Relaxed structures: Bi2OS2

Shear strain was applied to Bi2OS2 between [001] and [100]. The strain is the decrease of the right angle between them, in hundredths of a radian. Only the atoms relaxed in the strained cells.

Bi2OS2 (P4/nmm), relaxed in r2SCAN+D3(BJ)+SOC (our DFT code):
{"group": "P4/nmm", "origin": 2, "cell": {"a": 3.951, "c": 13.888}, "sites": [["Bi", "2c", 0.25, 0.25, 0.3669], ["Bi", "2c", 0.25, 0.25, 0.9095], ["O", "2a", 0.25, 0.75, 0], ["S", "2c", 0.25, 0.25, 0.1868], ["S", "2c", 0.25, 0.25, 0.6091]]}

Bi2OS2 (P4/nmm), +2.25% shear strain between [001] and [100], relaxed in HSE06+D3 (VASP):
{"group": "P2_1/m", "cell": {"a": 3.928, "b": 3.928, "c": 13.968, "beta": 91.29}, "sites": [["Bi", "2e", 0.2345, 0.75, 0.6343], ["Bi", "2e", 0.2582, 0.75, 0.0894], ["O", "2e", 0.2507, 0.25, 0], ["S", "2e", 0.2391, 0.75, 0.8126], ["S", "2e", 0.2446, 0.75, 0.393]]}

Bi2OS2 (P4/nmm), +2.25% shear strain between [001] and [100], relaxed in rVV10 (our DFT code):
{"group": "P2_1/m", "cell": {"a": 4.009, "b": 4.009, "c": 14.159, "beta": 91.29}, "sites": [["Bi", "2e", 0.2392, 0.75, 0.6326], ["Bi", "2e", 0.2583, 0.75, 0.0903], ["O", "2e", 0.2506, 0.25, 0], ["S", "2e", 0.2405, 0.75, 0.8123], ["S", "2e", 0.2493, 0.75, 0.3964]]}

Bi2OS2 (P4/nmm), +2.25% shear strain between [001] and [100], relaxed in r2SCAN+D3(BJ) (our DFT code):
{"group": "P2_1/m", "cell": {"a": 3.945, "b": 3.945, "c": 13.915, "beta": 91.29}, "sites": [["Bi", "2e", 0.2381, 0.75, 0.6332], ["Bi", "2e", 0.2587, 0.75, 0.0898], ["O", "2e", 0.2508, 0.25, 0], ["S", "2e", 0.2406, 0.75, 0.8129], ["S", "2e", 0.2497, 0.75, 0.3932]]}

Bi2OS2 (P4/nmm), +2.25% shear strain between [001] and [100], relaxed in r2SCAN+D3(BJ)+SOC (our DFT code):
{"group": "P2_1/m", "cell": {"a": 3.951, "b": 3.951, "c": 13.889, "beta": 91.29}, "sites": [["Bi", "2e", 0.2334, 0.75, 0.6334], ["Bi", "2e", 0.2589, 0.75, 0.0904], ["O", "2e", 0.2509, 0.25, 0], ["S", "2e", 0.2398, 0.75, 0.8134], ["S", "2e", 0.2456, 0.75, 0.3913]]}

Bi2OS2 (P4/nmm), +2.25% shear strain between [001] and [100], relaxed in LDA (CP2K):
{"group": "P2_1/m", "cell": {"a": 3.928, "b": 3.928, "c": 13.697, "beta": 91.29}, "sites": [["Bi", "2e", 0.2424, 0.75, 0.6307], ["Bi", "2e", 0.2585, 0.75, 0.0926], ["O", "2e", 0.2506, 0.25, 0], ["S", "2e", 0.2411, 0.75, 0.8135], ["S", "2e", 0.2508, 0.75, 0.3962]]}

Bi2OS2 (P4/nmm), +4.5% shear strain between [001] and [100], relaxed in HSE06+D3 (VASP):
{"group": "P2_1/m", "cell": {"a": 3.929, "b": 3.928, "c": 13.97, "beta": 92.58}, "sites": [["Bi", "2e", 0.2267, 0.75, 0.6344], ["Bi", "2e", 0.2676, 0.75, 0.0893], ["O", "2e", 0.2517, 0.25, 0.9999], ["S", "2e", 0.2305, 0.75, 0.8127], ["S", "2e", 0.2461, 0.75, 0.3938]]}

Bi2OS2 (P4/nmm), +4.5% shear strain between [001] and [100], relaxed in rVV10 (our DFT code):
{"group": "P2_1/m", "cell": {"a": 4.01, "b": 4.009, "c": 14.161, "beta": 92.58}, "sites": [["Bi", "2e", 0.2307, 0.75, 0.6328], ["Bi", "2e", 0.2668, 0.75, 0.0903], ["O", "2e", 0.2513, 0.25, 0.9999], ["S", "2e", 0.2315, 0.75, 0.8125], ["S", "2e", 0.2497, 0.75, 0.397]]}

Bi2OS2 (P4/nmm), +4.5% shear strain between [001] and [100], relaxed in r2SCAN+D3(BJ) (our DFT code):
{"group": "P2_1/m", "cell": {"a": 3.946, "b": 3.945, "c": 13.918, "beta": 92.58}, "sites": [["Bi", "2e", 0.2293, 0.75, 0.6334], ["Bi", "2e", 0.2677, 0.75, 0.0898], ["O", "2e", 0.2516, 0.25, 0.9999], ["S", "2e", 0.232, 0.75, 0.813], ["S", "2e", 0.2506, 0.75, 0.3938]]}

Bi2OS2 (P4/nmm), +4.5% shear strain between [001] and [100], relaxed in r2SCAN+D3(BJ)+SOC (our DFT code):
{"group": "P2_1/m", "cell": {"a": 3.952, "b": 3.951, "c": 13.892, "beta": 92.58}, "sites": [["Bi", "2e", 0.2248, 0.75, 0.6335], ["Bi", "2e", 0.2692, 0.75, 0.0904], ["O", "2e", 0.2521, 0.25, 0.9999], ["S", "2e", 0.2316, 0.75, 0.8136], ["S", "2e", 0.2489, 0.75, 0.3921]]}

Bi2OS2 (P4/nmm), +4.5% shear strain between [001] and [100], relaxed in LDA (CP2K):
{"group": "P2_1/m", "cell": {"a": 3.928, "b": 3.928, "c": 13.7, "beta": 92.58}, "sites": [["Bi", "2e", 0.2344, 0.75, 0.6309], ["Bi", "2e", 0.2667, 0.75, 0.0926], ["O", "2e", 0.251, 0.25, 0.9999], ["S", "2e", 0.2312, 0.75, 0.8136], ["S", "2e", 0.2517, 0.75, 0.3968]]}

Bi2OS2 (P4/nmm), +6.75% shear strain between [001] and [100], relaxed in HSE06+D3 (VASP):
{"group": "P2_1/m", "cell": {"a": 3.93, "b": 3.928, "c": 13.975, "beta": 93.87}, "sites": [["Bi", "2e", 0.2197, 0.75, 0.6345], ["Bi", "2e", 0.2766, 0.75, 0.0893], ["O", "2e", 0.2525, 0.25, 0.9999], ["S", "2e", 0.2213, 0.75, 0.8127], ["S", "2e", 0.248, 0.75, 0.3948]]}

Bi2OS2 (P4/nmm), +6.75% shear strain between [001] and [100], relaxed in rVV10 (our DFT code):
{"group": "P2_1/m", "cell": {"a": 4.012, "b": 4.009, "c": 14.166, "beta": 93.87}, "sites": [["Bi", "2e", 0.2237, 0.75, 0.633], ["Bi", "2e", 0.2753, 0.75, 0.0902], ["O", "2e", 0.2518, 0.25, 0.9999], ["S", "2e", 0.2222, 0.75, 0.8126], ["S", "2e", 0.2506, 0.75, 0.398]]}

Bi2OS2 (P4/nmm), +6.75% shear strain between [001] and [100], relaxed in r2SCAN+D3(BJ) (our DFT code):
{"group": "P2_1/m", "cell": {"a": 3.947, "b": 3.945, "c": 13.922, "beta": 93.87}, "sites": [["Bi", "2e", 0.221, 0.75, 0.6336], ["Bi", "2e", 0.2763, 0.75, 0.0898], ["O", "2e", 0.2523, 0.25, 0.9999], ["S", "2e", 0.222, 0.75, 0.8131], ["S", "2e", 0.2529, 0.75, 0.3949]]}

Bi2OS2 (P4/nmm), +6.75% shear strain between [001] and [100], relaxed in r2SCAN+D3(BJ)+SOC (our DFT code):
{"group": "P2_1/m", "cell": {"a": 3.953, "b": 3.951, "c": 13.896, "beta": 93.87}, "sites": [["Bi", "2e", 0.2166, 0.75, 0.6337], ["Bi", "2e", 0.2789, 0.75, 0.0904], ["O", "2e", 0.2531, 0.25, 0.9999], ["S", "2e", 0.2223, 0.75, 0.8137], ["S", "2e", 0.2524, 0.75, 0.3931]]}

Bi2OS2 (P4/nmm), +6.75% shear strain between [001] and [100], relaxed in LDA (CP2K):
{"group": "P2_1/m", "cell": {"a": 3.93, "b": 3.928, "c": 13.704, "beta": 93.87}, "sites": [["Bi", "2e", 0.2276, 0.75, 0.6312], ["Bi", "2e", 0.2752, 0.75, 0.0926], ["O", "2e", 0.2515, 0.25, 0.9999], ["S", "2e", 0.2214, 0.75, 0.8138], ["S", "2e", 0.2525, 0.75, 0.398]]}
